Relaxed structures: Ag3In7Sn2

One point defect at a time was put into Ag3In7Sn2: Sn-on-In antisite (site 2 of 7); In-on-Sn antisite (next to 3 Ag, 3 In and 6 Sn); H interstitial. The perfect cell has 36 atoms. Its lattice was held, and the atoms relaxed.

Ag3In7Sn2 (P3m1), relaxed in PBEsol:
{"group": "P3m1", "cell": {"a": 3.224, "c": 30.905}, "sites": [["Ag", "1a", 0, 0, 0.8214], ["Ag", "1c", "2/3", "1/3", 0.4254], ["Ag", "1c", "2/3", "1/3", 0.7532], ["In", "1a", 0, 0, 0.1673], ["In", "1a", 0, 0, 0.3517], ["In", "1a", 0, 0, 0.4992], ["In", "1b", "1/3", "2/3", 0.2612], ["In", "1b", "1/3", "2/3", 0.589], ["In", "1b", "1/3", "2/3", 0.894], ["In", "1c", "2/3", "1/3", 0.0754], ["Sn", "1a", 0, 0, 0.6792], ["Sn", "1a", 0, 0, 0.983]]}

A neutral Sn-on-In antisite (site 2 of 7) in Ag3In7Sn2 (P3m1), 36-atom cell, relaxed in PBEsol:
{"group": "P31m", "cell": {"a": 5.584, "c": 30.905}, "sites": [["Ag", "1a", 0, 0, 0.18], ["Ag", "2b", "1/3", "2/3", 0.1773], ["Ag", "3c", 0, 0.6514, 0.2466], ["Ag", "3c", 0, 0.6722, 0.576], ["In", "1a", 0, 0, 0.5013], ["In", "1a", 0, 0, 0.6511], ["In", "2b", "1/3", "2/3", 0.5021], ["In", "2b", "1/3", "2/3", 0.6494], ["In", "2b", "1/3", "2/3", 0.8309], ["In", "3c", 0, 0.3309, 0.1053], ["In", "3c", 0, 0.3328, 0.4115], ["In", "3c", 0, 0.3339, 0.7397], ["In", "3c", 0, 0.6667, 0.9227], ["Sn", "1a", 0, 0, 0.0129], ["Sn", "1a", 0, 0, 0.3193], ["Sn", "1a", 0, 0, 0.8321], ["Sn", "2b", "1/3", "2/3", 0.0177], ["Sn", "2b", "1/3", "2/3", 0.3217]]}

A neutral In-on-Sn antisite (next to 3 Ag, 3 In and 6 Sn) in Ag3In7Sn2 (P3m1), 36-atom cell, relaxed in PBEsol:
{"group": "P31m", "cell": {"a": 5.584, "c": 30.905}, "sites": [["Ag", "1a", 0, 0, 0.1803], ["Ag", "2b", "1/3", "2/3", 0.1799], ["Ag", "3c", 0, 0.6657, 0.2483], ["Ag", "3c", 0, 0.6711, 0.5732], ["In", "1a", 0, 0, 0.3221], ["In", "1a", 0, 0, 0.4988], ["In", "1a", 0, 0, 0.6478], ["In", "1a", 0, 0, 0.8326], ["In", "2b", "1/3", "2/3", 0.4992], ["In", "2b", "1/3", "2/3", 0.6467], ["In", "2b", "1/3", "2/3", 0.8323], ["In", "3c", 0, 0.3329, 0.1072], ["In", "3c", 0, 0.3331, 0.4103], ["In", "3c", 0, 0.3338, 0.738], ["In", "3c", 0, 0.6664, 0.9248], ["Sn", "1a", 0, 0, 0.0174], ["Sn", "2b", "1/3", "2/3", 0.0177], ["Sn", "2b", "1/3", "2/3", 0.322]]}

A neutral H interstitial in Ag3In7Sn2 (P3m1), 36-atom cell, relaxed in PBEsol:
{"group": "P31m", "cell": {"a": 5.584, "c": 30.905}, "sites": [["Ag", "1a", 0, 0, 0.2445], ["Ag", "1a", 0, 0, 0.5746], ["Ag", "2b", "1/3", "2/3", 0.2459], ["Ag", "2b", "1/3", "2/3", 0.5733], ["Ag", "3c", 0, 0.3387, 0.1773], ["H", "1a", 0, 0, 0.4029], ["In", "1a", 0, 0, 0.9235], ["In", "2b", "1/3", "2/3", 0.9238], ["In", "3c", 0, 0.3297, 0.5005], ["In", "3c", 0, 0.3335, 0.8317], ["In", "3c", 0, 0.3349, 0.6473], ["In", "3c", 0, 0.6368, 0.4105], ["In", "3c", 0, 0.6668, 0.7378], ["In", "3c", 0, 0.668, 0.1049], ["Sn", "3c", 0, 0.3319, 0.3189], ["Sn", "3c", 0, 0.3341, 0.0162]]}
